Trigonal Pt4AgPdSn2 from first principles

This crystal was built from Ni4AgCuSn2 (R3m; itself made from Ni3Sn by substitution) by replacing Cu by Pd, then replacing Ni by Pt.

Method
We optimised the atoms and lattice with plane-wave PBEsol in VASP, keeping the symmetry. For comparison we relaxed it with the machine-learned potential PET-OMat-S.

Computing times, on virtual CPUs of a shared Intel Xeon server
Method | k-points | One run
PBEsol (VASP) | 9×9×9 | 1.8 min on 2 CPUs
PET-OMat-S | n/a | under 1 s on 1 CPU
One run is the wall time to compute the 8-atom cell from scratch, at fixed geometry with those k-points, plus any analysis of its bands, orbitals and charges, which differs between methods.

A machine-learned potential finds that this structure, once disturbed, distorts and gains at least 50 meV per atom. The density of states is a broadened average over interpolated bands, and can be 20% or more from the value at the Fermi level itself.

Structure
data_Pt4AgPdSn2
_symmetry_space_group_name_H-M 'R3m'
_symmetry_Int_Tables_number 160
_cell_length_a 4.521
_cell_length_b 4.521
_cell_length_c 22.256
_cell_angle_alpha 90
_cell_angle_beta 90
_cell_angle_gamma 120
loop_
_atom_site_label
_atom_site_fract_x
_atom_site_fract_y
_atom_site_fract_z
Pt1 0 0 0.2503
Pt2 0 0 0.8728
Pt3 0 0 0.7496
Pt4 0 0 0.377
Pd1 0 0 0.6273
Ag1 0 0 0.1228
Sn1 0 0 0.9959
Sn2 0 0 0.5044

Properties
Method | Formation energy (eV/atom) | Volume per atom (Å³) | Density of states at E_F (states/eV per atom)
PBEsol | −0.241 | 16.41 | 0.40
PET-OMat-S | −0.227 | 17.16 | n/a

It has no band gap in PBEsol.

Stability
At 0 K, PET-OMat-S finds almost no stiffness against one strain.